Relaxed structures: Cd3Hg2SeTe4

In Cd3Hg2SeTe4, every Cd atom was replaced by Mg or Zn. Each began in the structure of Cd3Hg2SeTe4, and the atoms and the lattice relaxed within its symmetry.

Cd3Hg2SeTe4 (R3m), relaxed in HSE06 (VASP):
{"group": "R3m", "cell": {"a": 4.587, "c": 56.093}, "sites": [["Cd", "3a", 0, 0, 0.1986], ["Cd", "3a", 0, 0, 0.4031], ["Cd", "3a", 0, 0, 0.6001], ["Hg", "3a", 0, 0, 0.0014], ["Hg", "3a", 0, 0, 0.7972], ["Se", "3a", 0, 0, 0.7493], ["Te", "3a", 0, 0, 0.1479], ["Te", "3a", 0, 0, 0.3522], ["Te", "3a", 0, 0, 0.5494], ["Te", "3a", 0, 0, 0.9508]]}

Cd3Hg2SeTe4 (R3m), relaxed in PBEsol (VASP):
{"group": "R3m", "cell": {"a": 4.548, "c": 55.547}, "sites": [["Cd", "3a", 0, 0, 0.1986], ["Cd", "3a", 0, 0, 0.4032], ["Cd", "3a", 0, 0, 0.6], ["Hg", "3a", 0, 0, 0.0014], ["Hg", "3a", 0, 0, 0.7972], ["Se", "3a", 0, 0, 0.7491], ["Te", "3a", 0, 0, 0.148], ["Te", "3a", 0, 0, 0.3523], ["Te", "3a", 0, 0, 0.5494], ["Te", "3a", 0, 0, 0.9507]]}

Mg3Hg2SeTe4 (R3m), relaxed in PBEsol (VASP):
{"group": "R3m", "cell": {"a": 4.522, "c": 54.947}, "sites": [["Hg", "3a", 0, 0, 0.2036], ["Hg", "3a", 0, 0, 0.9984], ["Mg", "3a", 0, 0, 0.3997], ["Mg", "3a", 0, 0, 0.5959], ["Mg", "3a", 0, 0, 0.801], ["Se", "3a", 0, 0, 0.2523], ["Te", "3a", 0, 0, 0.0497], ["Te", "3a", 0, 0, 0.4507], ["Te", "3a", 0, 0, 0.6469], ["Te", "3a", 0, 0, 0.8519]]}

Mg3Hg2SeTe4 (R3m), relaxed in r2SCAN (VASP):
{"group": "R3m", "cell": {"a": 4.541, "c": 55.342}, "sites": [["Hg", "3a", 0, 0, 0.0013], ["Hg", "3a", 0, 0, 0.7966], ["Mg", "3a", 0, 0, 0.1992], ["Mg", "3a", 0, 0, 0.404], ["Mg", "3a", 0, 0, 0.6002], ["Se", "3a", 0, 0, 0.7478], ["Te", "3a", 0, 0, 0.1485], ["Te", "3a", 0, 0, 0.3532], ["Te", "3a", 0, 0, 0.5493], ["Te", "3a", 0, 0, 0.9499]]}

Zn3Hg2SeTe4 (R3m), relaxed in HSE06 (VASP):
{"group": "R3m", "cell": {"a": 4.403, "c": 54.143}, "sites": [["Hg", "3a", 0, 0, 0.7973], ["Hg", "3a", 0, 0, 0.9996], ["Se", "3a", 0, 0, 0.7481], ["Te", "3a", 0, 0, 0.1515], ["Te", "3a", 0, 0, 0.3539], ["Te", "3a", 0, 0, 0.5496], ["Te", "3a", 0, 0, 0.9478], ["Zn", "3a", 0, 0, 0.2004], ["Zn", "3a", 0, 0, 0.4029], ["Zn", "3a", 0, 0, 0.5988]]}

Zn3Hg2SeTe4 (R3m), relaxed in PBEsol (VASP):
{"group": "R3m", "cell": {"a": 4.357, "c": 53.671}, "sites": [["Hg", "3a", 0, 0, 0.7971], ["Hg", "3a", 0, 0, 0.9994], ["Se", "3a", 0, 0, 0.7479], ["Te", "3a", 0, 0, 0.1519], ["Te", "3a", 0, 0, 0.3542], ["Te", "3a", 0, 0, 0.5496], ["Te", "3a", 0, 0, 0.9476], ["Zn", "3a", 0, 0, 0.2006], ["Zn", "3a", 0, 0, 0.4032], ["Zn", "3a", 0, 0, 0.5987]]}

Zn3Hg2SeTe4 (R3m), relaxed in r2SCAN (VASP):
{"group": "R3m", "cell": {"a": 4.388, "c": 54.083}, "sites": [["Hg", "3a", 0, 0, 0.7971], ["Hg", "3a", 0, 0, 0.9993], ["Se", "3a", 0, 0, 0.748], ["Te", "3a", 0, 0, 0.1519], ["Te", "3a", 0, 0, 0.3542], ["Te", "3a", 0, 0, 0.5496], ["Te", "3a", 0, 0, 0.9475], ["Zn", "3a", 0, 0, 0.2006], ["Zn", "3a", 0, 0, 0.4031], ["Zn", "3a", 0, 0, 0.5986]]}

Mg3Hg2SeTe4 (R3m), held on the lattice of Cd3Hg2SeTe4, relaxed in HSE06 (VASP):
{"group": "R3m", "cell": {"a": 4.587, "c": 56.093}, "sites": [["Hg", "3a", 0, 0, 0.0013], ["Hg", "3a", 0, 0, 0.7968], ["Mg", "3a", 0, 0, 0.1991], ["Mg", "3a", 0, 0, 0.4036], ["Mg", "3a", 0, 0, 0.6001], ["Se", "3a", 0, 0, 0.7483], ["Te", "3a", 0, 0, 0.1484], ["Te", "3a", 0, 0, 0.3529], ["Te", "3a", 0, 0, 0.5494], ["Te", "3a", 0, 0, 0.9501]]}

Mg3Hg2SeTe4 (R3m), held on the lattice of Cd3Hg2SeTe4, relaxed in PBEsol (VASP):
{"group": "R3m", "cell": {"a": 4.548, "c": 55.547}, "sites": [["Hg", "3a", 0, 0, 0.0015], ["Hg", "3a", 0, 0, 0.7965], ["Mg", "3a", 0, 0, 0.1989], ["Mg", "3a", 0, 0, 0.4039], ["Mg", "3a", 0, 0, 0.6003], ["Se", "3a", 0, 0, 0.748], ["Te", "3a", 0, 0, 0.1481], ["Te", "3a", 0, 0, 0.353], ["Te", "3a", 0, 0, 0.5494], ["Te", "3a", 0, 0, 0.9504]]}

Mg3Hg2SeTe4 (R3m), held on the lattice of Cd3Hg2SeTe4, relaxed in r2SCAN (VASP):
{"group": "R3m", "cell": {"a": 4.589, "c": 56.066}, "sites": [["Hg", "3a", 0, 0, 0.2033], ["Hg", "3a", 0, 0, 0.9987], ["Mg", "3a", 0, 0, 0.3998], ["Mg", "3a", 0, 0, 0.5962], ["Mg", "3a", 0, 0, 0.8009], ["Se", "3a", 0, 0, 0.2519], ["Te", "3a", 0, 0, 0.05], ["Te", "3a", 0, 0, 0.4507], ["Te", "3a", 0, 0, 0.6469], ["Te", "3a", 0, 0, 0.8515]]}
